Relaxed structures: Mg2PN3

The amount of Au in Mg2PN3 was varied, by putting it in place of one P atom in cells of 36 and 24 atoms. In each cell the atoms and the lattice relaxed.

Au substituting for P in Mg2PN3 (Cmc21), 16.7% Au, spin-polarized, relaxed in HSE06 (VASP):
36
Lattice="4.9185 -2.8225 -4.8702 -4.9185 -2.8225 -4.8702 0 5.601 -4.8445" pbc="T T T"
N -1.715 0.97 -11.755
N 1.715 0.97 -11.755
N 0 -2.171 -11.585
P 0 -1.92 -9.9
Mg -1.635 0.925 -9.662
Mg 1.635 0.925 -9.662
N -1.365 -1.161 -9.487
N 1.365 -1.161 -9.487
N 0 -3.528 -9.424
N -3.562 1.686 -9.425
N 3.562 1.686 -9.425
N 0 2.194 -9.05
Au 0 -3.968 -7.46
Mg -1.585 -0.983 -7.381
Mg 1.585 -0.983 -7.381
P 0 1.881 -7.372
Mg -3.257 1.799 -7.336
Mg 3.257 1.799 -7.336
N -3.541 -1.67 -7.063
N 3.541 -1.67 -7.063
N -1.357 1.062 -7.049
N 1.357 1.062 -7.049
N 0 3.392 -6.6
N 0 -1.992 -6.541
Mg -3.249 -1.889 -4.974
Mg 3.249 -1.889 -4.974
P 0 -1.854 -4.894
Mg -1.606 0.929 -4.911
Mg 1.606 0.929 -4.911
P 0 3.708 -4.922
N -1.375 -1.088 -4.508
N 1.375 -1.088 -4.508
N 0 2.182 -4.221
P 0 1.929 -2.537
Mg -1.492 -0.893 -2.448
Mg 1.492 -0.893 -2.448

Au substituting for P in Mg2PN3 (Cmc21), 16.7% Au, spin-polarized, relaxed in PBEsol (VASP):
36
Lattice="4.9372 -2.8356 -4.866 -4.9372 -2.8356 -4.866 0 5.6269 -4.8402" pbc="T T T"
N -1.735 0.962 -11.757
N 1.735 0.962 -11.757
N 0 -2.175 -11.59
P 0 -1.929 -9.891
Mg -1.637 0.929 -9.662
Mg 1.637 0.929 -9.662
N -1.377 -1.158 -9.484
N 1.377 -1.158 -9.484
N 0 -3.541 -9.422
N -3.57 1.696 -9.423
N 3.57 1.696 -9.423
N 0 2.199 -9.054
Au 0 -3.961 -7.412
Mg -1.591 -0.989 -7.369
Mg 1.591 -0.989 -7.369
P 0 1.885 -7.369
Mg -3.272 1.805 -7.327
Mg 3.272 1.805 -7.327
N -3.547 -1.683 -7.052
N 3.547 -1.683 -7.052
N -1.367 1.06 -7.043
N 1.367 1.06 -7.043
N 0 3.409 -6.606
N 0 -2.009 -6.547
Mg -3.271 -1.892 -4.943
P 0 -1.861 -4.898
Mg 3.271 -1.892 -4.943
Mg -1.613 0.936 -4.904
Mg 1.613 0.936 -4.904
P 0 3.723 -4.921
N -1.387 -1.088 -4.509
N 1.387 -1.088 -4.509
N 0 2.183 -4.227
P 0 1.933 -2.531
Mg -1.494 -0.898 -2.438
Mg 1.494 -0.898 -2.438

Au substituting for P in Mg2PN3 (Cmc21), 16.7% Au, spin-polarized, relaxed in r2SCAN (VASP):
36
Lattice="4.9227 -2.8247 -4.8686 -4.9227 -2.8247 -4.8686 0 5.6109 -4.846" pbc="T T T"
N -1.732 0.963 -11.743
N 1.732 0.963 -11.743
N 0 -2.166 -11.592
P 0 -1.915 -9.899
Mg -1.636 0.931 -9.658
Mg 1.636 0.931 -9.658
N -1.37 -1.155 -9.487
N 1.37 -1.155 -9.487
N 0 -3.526 -9.434
N -3.564 1.695 -9.423
N 3.564 1.695 -9.423
N 0 2.198 -9.058
Au 0 -3.975 -7.448
Mg -1.587 -0.982 -7.379
Mg 1.587 -0.982 -7.379
P 0 1.885 -7.375
Mg -3.26 1.804 -7.332
Mg 3.26 1.804 -7.332
N -3.542 -1.672 -7.061
N 3.542 -1.672 -7.061
N -1.36 1.063 -7.051
N 1.36 1.063 -7.051
N 0 3.404 -6.607
N 0 -1.986 -6.546
Mg -3.256 -1.888 -4.966
Mg 3.256 -1.888 -4.966
P 0 -1.852 -4.901
Mg -1.609 0.933 -4.911
Mg 1.609 0.933 -4.911
P 0 3.717 -4.924
N -1.38 -1.085 -4.508
N 1.38 -1.085 -4.508
N 0 2.182 -4.229
P 0 1.93 -2.539
Mg -1.494 -0.895 -2.446
Mg 1.494 -0.895 -2.446

Au substituting for P in Mg2PN3 (Cmc21), 25% Au, spin-polarized, relaxed in HSE06 (VASP):
24
Lattice="0 -5.7271 -0.0156 -4.8566 2.8502 -4.9395 4.8566 2.8502 -4.9395" pbc="T T T"
N 0 2.188 -9.548
Mg -1.605 -1.015 -7.599
Mg 1.605 -1.015 -7.599
Au 0 1.932 -7.34
N -1.587 0.899 -7
N 1.587 0.899 -7
N 0 3.797 -6.604
Mg -3.246 -1.916 -5.083
Mg 3.246 -1.916 -5.083
P 0 -1.862 -4.935
Mg -1.602 0.906 -4.904
Mg 1.602 0.906 -4.904
N -3.515 1.732 -4.734
N 3.515 1.732 -4.734
N -1.379 -1.131 -4.546
N 1.379 -1.131 -4.546
N 0 2.271 -4.284
P 0 -3.77 -2.616
Mg -1.536 -0.945 -2.494
Mg 1.536 -0.945 -2.494
N -1.356 1.125 -2.265
N 1.356 1.125 -2.265
N 0 -2.233 -1.883
P 0 -1.944 -0.195

Au substituting for P in Mg2PN3 (Cmc21), 25% Au, spin-polarized, relaxed in PBEsol (VASP):
24
Lattice="0 -5.7369 -0.0092 -4.8693 2.8606 -4.9533 4.8693 2.8606 -4.9533" pbc="T T T"
N 0 2.208 -9.565
Mg -1.604 -1.016 -7.61
Mg 1.604 -1.016 -7.61
Au 0 1.927 -7.403
N -1.604 0.901 -7.006
N 1.604 0.901 -7.006
N 0 3.806 -6.621
Mg -3.262 -1.906 -5.088
Mg 3.262 -1.906 -5.088
P 0 -1.865 -4.946
Mg -1.6 0.921 -4.917
Mg 1.6 0.921 -4.917
N -3.518 1.753 -4.748
N 3.518 1.753 -4.748
N -1.391 -1.124 -4.554
N 1.391 -1.124 -4.554
N 0 2.27 -4.298
P 0 -3.775 -2.614
Mg -1.545 -0.945 -2.489
Mg 1.545 -0.945 -2.489
N -1.365 1.124 -2.268
N 1.365 1.124 -2.268
N 0 -2.223 -1.896
P 0 -1.946 -0.195

Au substituting for P in Mg2PN3 (Cmc21), 25% Au, spin-polarized, relaxed in r2SCAN (VASP):
24
Lattice="0 -5.7225 -0.0104 -4.8614 2.8525 -4.9523 4.8614 2.8525 -4.9523" pbc="T T T"
N 0 2.198 -9.576
Mg -1.605 -1.011 -7.611
Mg 1.605 -1.011 -7.611
Au 0 1.917 -7.383
N -1.611 0.896 -7
N 1.611 0.896 -7
N 0 3.805 -6.617
Mg -3.252 -1.905 -5.094
Mg 3.252 -1.905 -5.094
P 0 -1.856 -4.946
Mg -1.603 0.915 -4.914
Mg 1.603 0.915 -4.914
N -3.518 1.743 -4.742
N 3.518 1.743 -4.742
N -1.384 -1.124 -4.552
N 1.384 -1.124 -4.552
N 0 2.266 -4.298
P 0 -3.765 -2.619
Mg -1.539 -0.943 -2.496
Mg 1.539 -0.943 -2.496
N -1.359 1.124 -2.27
N 1.359 1.124 -2.27
N 0 -2.219 -1.893
P 0 -1.94 -0.196
